Computed properties of YLuIn2Al4 (P4/mmm)

This crystal was modelled from YGaAl2 (P4/mmm) by replacing Ga by In, then making a 1 + 1 superlattice of Y and Gd (001) planes, then replacing Gd by Lu.

The geometry is from PBEsol (our DFT code, 420 eV cutoff) under symmetry constraints. Values from the hybrid HSE06 (our DFT code), the machine-learned potential MACE-MPA-0 and the hybrid HSE12s (our DFT code) follow a separate relaxation.

Computing times, on virtual CPUs of a shared AMD EPYC server
Method | k-points | One run
PBEsol (our DFT code) | 8×8×4 | 34 s on 1 CPU
r2SCAN (our DFT code) | 8×8×4 | 25 s on 1 CPU
OFR2 (VASP) | 8×8×4 | not given
r2SCAN+SOC (VASP) | 8×8×4 | not given
HSE06 (our DFT code) | 7×7×3 | 82 s on 2 CPUs
HSE12s (our DFT code) | 7×7×3 | 85 s on 2 CPUs
MACE-MPA-0 | n/a | under 1 s on 1 CPU
One run is the wall time to compute the 8-atom cell from scratch, at fixed geometry with those k-points, plus any analysis of its bands, orbitals and charges, which differs between methods.

HSE06 tends to make a metal's bands too wide and its moments too large, so a GGA is often nearer to measurement. HSE12s tends to make a metal's bands too wide and its moments too large, so a GGA is often nearer to measurement. HSE12s is a refit of the screened hybrid HSE06, with more exact exchange of half the range. The density of states is a broadened average over interpolated bands, and can be 20% or more from the value at the Fermi level itself.

data_YLuIn2Al4
_symmetry_space_group_name_H-M 'P4/mmm'
_symmetry_Int_Tables_number 123
_cell_length_a 4.336
_cell_length_b 4.336
_cell_length_c 8.501
_cell_angle_alpha 90
_cell_angle_beta 90
_cell_angle_gamma 90
loop_
_atom_site_label
_atom_site_fract_x
_atom_site_fract_y
_atom_site_fract_z
Al1 0 0.5 0.2461
In1 0.5 0.5 0
In2 0.5 0.5 0.5
Lu1 0 0 0
Y1 0 0 0.5

At 0 K, PBEsol finds no imaginary vibration at the zone centre.

Property | Method and value
Formation energy (eV/atom) | PBEsol gives −0.400, HSE06 gives −0.419, MACE-MPA-0 gives −0.359
Volume per atom (Å³) | PBEsol gives 19.98, HSE06 gives 20.49, MACE-MPA-0 gives 20.80, HSE12s gives 20.57
Bulk modulus (GPa) | PBEsol gives 75, HSE06 gives 72, MACE-MPA-0 gives 64, HSE12s gives 71
Density of states at E_F (states/eV per atom) | PBEsol gives 0.39, HSE06 gives 0.33, HSE12s gives 0.35
Shear modulus (GPa) | PBEsol gives 56, HSE06 gives 53, MACE-MPA-0 gives 42, HSE12s gives 54
Debye temperature from elasticity (K) | PBEsol gives 364, HSE06 gives 355, MACE-MPA-0 gives 318, HSE12s gives 356

It has no band gap in PBEsol. It has none in HSE06 or HSE12s either.